Tetragonal LaCoAs2 from first principles

LaCoAs2 was modelled from LaCoSb2 (P4/nmm) by replacing Sb by As.

How was it computed?
We optimised the atoms and lattice with plane-wave PBEsol in VASP, keeping the symmetry. We then ran the hybrid HSE06 (VASP) on the result. For comparison we relaxed it with the machine-learned potential MACE-MPA-0.

Computing times, on virtual CPUs of a shared Intel Xeon server
Method | k-points | One run
PBEsol (VASP) | 9×9×4 | not given
HSE06 (VASP) | 8×8×4 | not given
MACE-MPA-0 | n/a | under 1 s on 1 CPU
PBEsol+DMFT (w2dynamics) | 10×10×4 | 11 min on 8 CPUs
One run is the wall time to compute the 8-atom cell from scratch, at fixed geometry with those k-points, plus any analysis of its bands, orbitals and charges, which differs between methods. HSE06 (VASP) takes its exact exchange from every second k-point along each axis. DMFT's k-points and times are for primitive cells, which can have fewer atoms, and one run covers its bands and all the iterations of its loop.

HSE06 tends to make a metal's bands too wide and its moments too large, so a GGA is often nearer to measurement. The density of states is a broadened average over interpolated bands, and can be 20% or more from the value at the Fermi level itself. The spins were started parallel, and another order may lie lower.

Where are the atoms?
The crystal is tetragonal (P4/nmm). Its primitive cell in fractional coordinates:
a, b, c = 3.894, 3.894, 10.238 Å; α, β, γ = 90°, 90°, 90°
Co 0 0 0
Co 0.5 0.5 0
As 0 0 0.5
As 0.5 0.5 0.5
As 0.5 0 0.8754
As 0 0.5 0.1246
La 0.5 0 0.2598
La 0 0.5 0.7402

What does the calculation predict?
Method | Formation energy (eV/atom) | Spin moment per atom (μB) | Volume per atom (Å³) | Density of states at E_F (states/eV per atom)
PBEsol | −0.906 | 0.08 | 19.41 | 0.59
HSE06 | n/a | 0.16 | n/a | 0.36
MACE-MPA-0 | −0.887 | n/a | 20.27 | n/a

It has no band gap in PBEsol, and the states at the Fermi level are mainly Co d. It has none in HSE06 either. Dynamical mean-field theory (PBEsol+DMFT in w2dynamics; U = 7.3 eV and J = 0.88 eV on Co d; a static U of 2 eV on As p; no 4f states) describes the paramagnet at 600 K. Such results depend on U and J, and some true Mott insulators stay metals. The paramagnet is a Fermi liquid. It has a mass enhancement of 1.5 and no large unscreened d moment.

What is known of its stability?
At 0 K, MACE-MPA-0 finds it unstable, with imaginary vibration at the zone centre (down to 127i cm⁻¹).